Relaxed structures: Rh2CdZn3

In Rh2CdZn3, every Zn atom was replaced by Li, Mg, Cu or Hg. Each began in the structure of Rh2CdZn3, and the atoms and the lattice relaxed within its symmetry.

Rh2CdZn3 (Cmmm), relaxed in r2SCAN (our DFT code):
{"group": "Cmmm", "cell": {"a": 4.065, "b": 12.108, "c": 3.52}, "sites": [["Cd", "2a", 0, 0, 0], ["Rh", "4i", 0, 0.3416, 0], ["Zn", "2c", 0, 0.5, 0.5], ["Zn", "4j", 0, 0.1817, 0.5]]}

Rh2CdZn3 (Cmmm), relaxed in PBEsol (our DFT code):
{"group": "Cmmm", "cell": {"a": 4.026, "b": 12.016, "c": 3.523}, "sites": [["Cd", "2a", 0, 0, 0], ["Rh", "4i", 0, 0.3407, 0], ["Zn", "2c", 0, 0.5, 0.5], ["Zn", "4j", 0, 0.1807, 0.5]]}

Rh2CdZn3 (Cmmm), relaxed in LDA (VASP):
{"group": "Cmmm", "cell": {"a": 3.994, "b": 11.929, "c": 3.49}, "sites": [["Cd", "2a", 0, 0, 0], ["Rh", "4i", 0, 0.3404, 0], ["Zn", "2c", 0, 0.5, 0.5], ["Zn", "4j", 0, 0.1806, 0.5]]}

Rh2CdZn3 (Cmmm), relaxed in MS0 (VASP):
{"group": "Cmmm", "cell": {"a": 4.034, "b": 12.063, "c": 3.537}, "sites": [["Cd", "2a", 0, 0, 0], ["Rh", "4i", 0, 0.3408, 0], ["Zn", "2c", 0, 0.5, 0.5], ["Zn", "4j", 0, 0.1821, 0.5]]}

Rh2CdZn3 (Cmmm), relaxed in r2SCAN+D3(BJ) (our DFT code):
{"group": "Cmmm", "cell": {"a": 4.04, "b": 12.045, "c": 3.494}, "sites": [["Cd", "2a", 0, 0, 0], ["Rh", "4i", 0, 0.3412, 0], ["Zn", "2c", 0, 0.5, 0.5], ["Zn", "4j", 0, 0.181, 0.5]]}

Rh2CdZn3 (Cmmm), relaxed in HSE06 (our DFT code):
{"group": "Cmmm", "cell": {"a": 4.117, "b": 12.239, "c": 3.489}, "sites": [["Cd", "2a", 0, 0, 0], ["Rh", "4i", 0, 0.3427, 0], ["Zn", "2c", 0, 0.5, 0.5], ["Zn", "4j", 0, 0.1829, 0.5]]}

Rh2CdLi3 (Cmmm), unstable to distortion according to a learned potential, relaxed in PBEsol (our DFT code):
{"group": "Cmmm", "cell": {"a": 4.54, "b": 8.554, "c": 4.394}, "sites": [["Cd", "2a", 0, 0, 0], ["Li", "2c", 0, 0.5, 0.5], ["Li", "4j", 0, 0.1849, 0.5], ["Rh", "4i", 0, 0.3292, 0]]}

Rh2CdLi3 (Cmmm), unstable to distortion according to a learned potential, relaxed in r2SCAN+D3(BJ) (our DFT code):
{"group": "Cmmm", "cell": {"a": 4.539, "b": 8.58, "c": 4.339}, "sites": [["Cd", "2a", 0, 0, 0], ["Li", "2c", 0, 0.5, 0.5], ["Li", "4j", 0, 0.1865, 0.5], ["Rh", "4i", 0, 0.3295, 0]]}

Rh2CdLi3 (Cmmm), unstable to distortion according to a learned potential, relaxed in LDA (SIESTA):
{"group": "Cmmm", "cell": {"a": 4.503, "b": 8.511, "c": 4.313}, "sites": [["Cd", "2a", 0, 0, 0], ["Li", "2c", 0, 0.5, 0.5], ["Li", "4j", 0, 0.1847, 0.5], ["Rh", "4i", 0, 0.3297, 0]]}

Rh2CdMg3 (Cmmm), relaxed in PBEsol (our DFT code):
{"group": "Cmmm", "cell": {"a": 4.464, "b": 13.349, "c": 3.236}, "sites": [["Cd", "2a", 0, 0, 0], ["Mg", "2c", 0, 0.5, 0.5], ["Mg", "4j", 0, 0.1813, 0.5], ["Rh", "4i", 0, 0.3421, 0]]}

Rh2CdMg3 (Cmmm), relaxed in r2SCAN+D3(BJ) (our DFT code):
{"group": "Cmmm", "cell": {"a": 4.45, "b": 13.285, "c": 3.224}, "sites": [["Cd", "2a", 0, 0, 0], ["Mg", "2c", 0, 0.5, 0.5], ["Mg", "4j", 0, 0.1812, 0.5], ["Rh", "4i", 0, 0.3418, 0]]}

Rh2CdMg3 (Cmmm), relaxed in LDA (SIESTA):
{"group": "Cmmm", "cell": {"a": 4.412, "b": 13.201, "c": 3.223}, "sites": [["Cd", "2a", 0, 0, 0], ["Mg", "2c", 0, 0.5, 0.5], ["Mg", "4j", 0, 0.1804, 0.5], ["Rh", "4i", 0, 0.3415, 0]]}

Rh2CdCu3 (Cmmm), relaxed in PBEsol (our DFT code):
{"group": "Cmmm", "cell": {"a": 3.855, "b": 11.537, "c": 3.595}, "sites": [["Cd", "2a", 0, 0, 0], ["Cu", "2c", 0, 0.5, 0.5], ["Cu", "4j", 0, 0.172, 0.5], ["Rh", "4i", 0, 0.331, 0]]}

Rh2CdCu3 (Cmmm), relaxed in r2SCAN+D3(BJ) (our DFT code):
{"group": "Cmmm", "cell": {"a": 3.861, "b": 11.552, "c": 3.574}, "sites": [["Cd", "2a", 0, 0, 0], ["Cu", "2c", 0, 0.5, 0.5], ["Cu", "4j", 0, 0.1721, 0.5], ["Rh", "4i", 0, 0.3315, 0]]}

Rh2CdCu3 (Cmmm), relaxed in LDA (SIESTA):
{"group": "Cmmm", "cell": {"a": 3.837, "b": 11.466, "c": 3.531}, "sites": [["Cd", "2a", 0, 0, 0], ["Cu", "2c", 0, 0.5, 0.5], ["Cu", "4j", 0, 0.1718, 0.5], ["Rh", "4i", 0, 0.331, 0]]}

Rh2CdHg3 (Cmmm), relaxed in PBEsol (our DFT code):
{"group": "Cmmm", "cell": {"a": 4.184, "b": 12.711, "c": 3.938}, "sites": [["Cd", "2a", 0, 0, 0], ["Hg", "2c", 0, 0.5, 0.5], ["Hg", "4j", 0, 0.1752, 0.5], ["Rh", "4i", 0, 0.3422, 0]]}

Rh2CdHg3 (Cmmm), relaxed in LDA (VASP):
{"group": "Cmmm", "cell": {"a": 4.157, "b": 12.636, "c": 3.919}, "sites": [["Cd", "2a", 0, 0, 0], ["Hg", "2c", 0, 0.5, 0.5], ["Hg", "4j", 0, 0.1748, 0.5], ["Rh", "4i", 0, 0.3418, 0]]}

Rh2CdHg3 (Cmmm), relaxed in MS0 (VASP):
{"group": "Cmmm", "cell": {"a": 4.193, "b": 12.752, "c": 3.96}, "sites": [["Cd", "2a", 0, 0, 0], ["Hg", "2c", 0, 0.5, 0.5], ["Hg", "4j", 0, 0.1754, 0.5], ["Rh", "4i", 0, 0.3423, 0]]}

Rh2CdHg3 (Cmmm), relaxed in r2SCAN+D3(BJ) (our DFT code):
{"group": "Cmmm", "cell": {"a": 4.197, "b": 12.771, "c": 3.947}, "sites": [["Cd", "2a", 0, 0, 0], ["Hg", "2c", 0, 0.5, 0.5], ["Hg", "4j", 0, 0.1755, 0.5], ["Rh", "4i", 0, 0.3435, 0]]}

Rh2CdHg3 (Cmmm), relaxed in HSE06 (our DFT code):
{"group": "Cmmm", "cell": {"a": 4.226, "b": 12.852, "c": 3.96}, "sites": [["Cd", "2a", 0, 0, 0], ["Hg", "2c", 0, 0.5, 0.5], ["Hg", "4j", 0, 0.1765, 0.5], ["Rh", "4i", 0, 0.3448, 0]]}

Rh2CdCu3 (Cmmm), held on the lattice of Rh2CdZn3, relaxed in r2SCAN (our DFT code):
{"group": "Cmmm", "cell": {"a": 4.065, "b": 12.11, "c": 3.52}, "sites": [["Cd", "2a", 0, 0, 0], ["Cu", "2c", 0, 0.5, 0.5], ["Cu", "4j", 0, 0.1751, 0.5], ["Rh", "4i", 0, 0.333, 0]]}

Rh2CdCu3 (Cmmm), held on the lattice of Rh2CdZn3, relaxed in PBEsol (our DFT code):
{"group": "Cmmm", "cell": {"a": 4.026, "b": 12.016, "c": 3.523}, "sites": [["Cd", "2a", 0, 0, 0], ["Cu", "2c", 0, 0.5, 0.5], ["Cu", "4j", 0, 0.174, 0.5], ["Rh", "4i", 0, 0.3318, 0]]}

Rh2CdCu3 (Cmmm), held on the lattice of Rh2CdZn3, relaxed in r2SCAN+D3(BJ) (our DFT code):
{"group": "Cmmm", "cell": {"a": 4.04, "b": 12.042, "c": 3.495}, "sites": [["Cd", "2a", 0, 0, 0], ["Cu", "2c", 0, 0.5, 0.5], ["Cu", "4j", 0, 0.1744, 0.5], ["Rh", "4i", 0, 0.3329, 0]]}

Rh2CdCu3 (Cmmm), held on the lattice of Rh2CdZn3, relaxed in LDA (SIESTA):
{"group": "Cmmm", "cell": {"a": 3.964, "b": 11.81, "c": 3.519}, "sites": [["Cd", "2a", 0, 0, 0], ["Cu", "2c", 0, 0.5, 0.5], ["Cu", "4j", 0, 0.1731, 0.5], ["Rh", "4i", 0, 0.3311, 0]]}
